Magnetic moments of ScFe6Sn6 (P6/mmm)

The starting structure is Materials Project mp-1103938.

Method
VASP relaxed the atoms and the lattice in PBE, with PBE PAW potentials (Sc_sv, Fe_pv, Sn_d), a 520 eV cutoff, Gaussian smearing of 0.1 eV and 6×6×2 k-points along the computed cell's own vectors. The spins are collinear and spin–orbit coupling is left out, so no moment has an orbital part. An atom's moment is the part within a sphere round it, so the atoms' moments needn't add up to the cell's. In a test, such moments on V to Ni lay typically 0.2 to 0.4 μB from measured ordered moments. In a test, a search of spin orders like the one below ended with antiparallel spins for three in four known antiferromagnets, and with parallel ones for seven in eight ferromagnets.

Computing times, on virtual CPUs of a shared server
Method | k-points | Work | Runs | Total CPU time
PBE (VASP) | 6×6×2 | 1 cell of 26 atoms, relaxed | 7 | 5.9 h
A total includes any relaxation, mostly from another method's geometry, and further runs for band edges, spin states, other properties or references, whose cells and meshes can differ.

The PBE formation energy is against the pure elements, each relaxed by the same method, and has no fitted corrections. In a test on known compounds, such values lay typically 0.05 eV per atom from measured enthalpies, and over 0.18 in one case of ten. It doesn't show whether the crystal is stable against other compounds.

Structure
The crystal is hexagonal (P6/mmm). Its 26-atom cell in extended XYZ format, in Å:
26
Lattice="5.3735 0 0 -2.6868 4.6536 0 0 0 17.8033" pbc="T T T"
Sc 0 0 0
Sc 0 0 8.902
Fe 1.343 2.327 6.702
Fe 2.687 0 6.702
Fe -1.343 2.327 6.702
Fe 1.343 2.327 2.2
Fe 2.687 0 2.2
Fe -1.343 2.327 2.2
Fe 1.343 2.327 15.604
Fe 2.687 0 15.604
Fe -1.343 2.327 15.604
Fe 1.343 2.327 11.101
Fe 2.687 0 11.101
Fe -1.343 2.327 11.101
Sn 2.687 1.551 0
Sn 0 3.102 0
Sn 2.687 1.551 4.451
Sn 0 3.102 4.451
Sn 0 0 5.96
Sn 0 0 2.942
Sn 2.687 1.551 8.902
Sn 0 3.102 8.902
Sn 2.687 1.551 13.352
Sn 0 3.102 13.352
Sn 0 0 14.861
Sn 0 0 11.843

Spin moments in μB, in the same order of atoms:
PBE: 0.00 0.00 2.30 2.30 2.30 −2.30 −2.30 −2.30 −2.30 −2.30 −2.30 2.30 2.30 2.30 0.08 0.08 0.00 0.00 −0.05 0.05 −0.08 −0.08 0.00 0.00 0.05 −0.05

Results
Net spin moment of the 26-atom cell: PBE gives 0.00 μB
Formation energy: PBE gives −0.097 eV/atom
Volume: PBE gives 17.12 Å³ per atom

In PBE the state given has antiparallel spins that cancel, and no gap or one of under 0.1 eV. Its spins started with sizes of 3 μB on Fe. The cell was doubled to hold this order. The crystal was first relaxed from a start with parallel spins, and two other patterns of signs were then tried at that geometry. The lower lay 4 meV per atom of Fe below the first state, so it was relaxed in its turn and is the one given. The first had parallel spins, with a net moment of 24.74 μB for this cell. So small a difference leaves the true order open. The relaxation kept the symmetry of the atoms and their starting spins. Any distortions of under 0.02 Å were then averaged out.